Relaxed structures: LaCo2GeSi

Films of LaCo2GeSi with (100) faces were cut to different thicknesses. Each has the bulk's composition, and bare surfaces. The in-plane lattice was held at the bulk's, and all atoms relaxed.

The (100) surface of LaCo2GeSi (I4mm), 4.0 Å film, relaxed in PBE (VASP):
10
Lattice="4.0167 0 0 0 10.3394 0 0 0 15.0084" pbc="T T F"
Ge 2.008 1.189 6.005
Co 0 2.306 6.537
Si 2.008 8.888 6.624
La 2.008 5.464 6.775
Co 0 8.001 7.217
Co 2.008 2.832 7.792
La 0 0.294 8.234
Si 0 3.718 8.385
Co 2.008 7.476 8.472
Ge 0 6.359 9.003

The (100) surface of LaCo2GeSi (I4mm), 6.0 Å film, relaxed in PBE (VASP):
15
Lattice="4.0167 0 0 0 10.3394 0 0 0 17.0167" pbc="T T F"
Ge 2.008 1.592 6.337
La 2.008 4.938 6.394
Si 2.008 8.791 6.546
Co 0 2.655 6.674
Co 0 7.914 6.889
La 0 0.094 8.508
Co 2.008 2.758 8.508
Si 0 3.809 8.508
Ge 0 6.307 8.508
Co 2.008 7.626 8.508
Co 0 7.914 10.128
Co 0 2.655 10.343
Si 2.008 8.791 10.471
La 2.008 4.938 10.623
Ge 2.008 1.592 10.68

The (100) surface of LaCo2GeSi (I4mm), 8.0 Å film, relaxed in PBE (VASP):
20
Lattice="4.0167 0 0 0 10.3394 0 0 0 19.0251" pbc="T T F"
Ge 2.008 1.922 6.31
La 2.008 5.148 6.44
Si 2.008 8.339 6.377
Co 0 2.91 6.792
Co 0 7.536 6.805
La 0 10.315 7.995
Co 2.008 7.624 8.55
Co 2.008 2.813 8.556
Si 0 3.868 8.768
Ge 0 6.392 8.797
Ge 2.008 1.223 10.228
Si 2.008 9.038 10.257
Co 0 2.454 10.475
Co 0 7.983 10.469
La 2.008 5.145 11.03
Co 2.008 2.366 12.22
Co 2.008 8.079 12.233
Si 0 3.17 12.648
La 0 10.317 12.585
Ge 0 7.092 12.715
